Tetragonal SrPbHf2O6 from first principles

This crystal was modelled from SrPbTi2O6 (I-42m; itself made from SrTiO3 by substitution) by replacing Ti by Hf, then rearranging the Sr and Pb atoms into a pattern of space group P4/nbm.

VASP relaxed the cell in PBEsol, with PBE PAW potentials (O, Sr_sv, Hf_pv, Pb_d), a 520 eV cutoff, Gaussian smearing of 0.02 eV. That geometry also served for the hybrid HSE06@PBE (GPAW). A copy was also relaxed with the machine-learned potential MACE-MPA-0.

Computing times, on virtual CPUs of a shared server
Method | k-points | One run
PBEsol (VASP) | 4×4×3 | not given
mBJ (VASP) | 4×4×3 | not given
HSE06@PBE (GPAW) | 2×2×2 | 4.7 min on 6 CPUs
MACE-MPA-0 | n/a | under 1 s on 1 CPU
One run is the wall time to compute the 20-atom cell from scratch, at fixed geometry with those k-points, plus any analysis of its bands, orbitals and charges, which differs between methods.

The HSE06@PBE k-mesh misses a band edge, which was reached by a step of 0.09 eV along the PBEsol bands. Spin-orbit coupling is left out of the properties listed below, though the crystal holds Pb. In PBEsol, the conduction edge lies off the points of symmetry and was only roughly located, which at times puts the electron mass 10% or more off.

The crystal is tetragonal (P4/nbm). Its primitive cell in POSCAR format:
SrPbHf2O6
1.0
5.7243 0 0
0 -5.7243 0
0 0 -8.267
O Hf Sr Pb
12 4 2 2
Direct
0.8024 0.1976 0.2418
0.3024 0.6976 0.7514
0.1976 0.1976 0.7514
0.6976 0.6976 0.2418
0.3024 0.3024 0.2418
0.8024 0.8024 0.7514
0.1976 0.8024 0.2418
0.6976 0.3024 0.7514
0 0.5 0.9966
0.5 0 0.4966
0.5 0 0.9966
0 0.5 0.4966
0 0.5 0.7473
0.5 0 0.2459
0.5 0 0.7473
0 0.5 0.2459
0 0 0.9966
0.5 0.5 0.9966
0.5 0.5 0.4966
0 0 0.4966

Property | PBEsol | HSE06@PBE | MACE-MPA-0
Band gap (eV) | 3.25 | 4.48 | n/a
Formation energy (eV/atom) | −3.082 | n/a | −3.142
Volume per atom (Å³) | 13.54 | n/a | 14.05
Harmonic-mean electron mass (m_e) | 0.889 | n/a | n/a

In PBEsol the valence edge is mainly O p; the conduction edge is mainly Pb p and O p.

At 0 K, MACE-MPA-0 finds it unstable, with imaginary vibration at the zone centre (down to 79i cm⁻¹).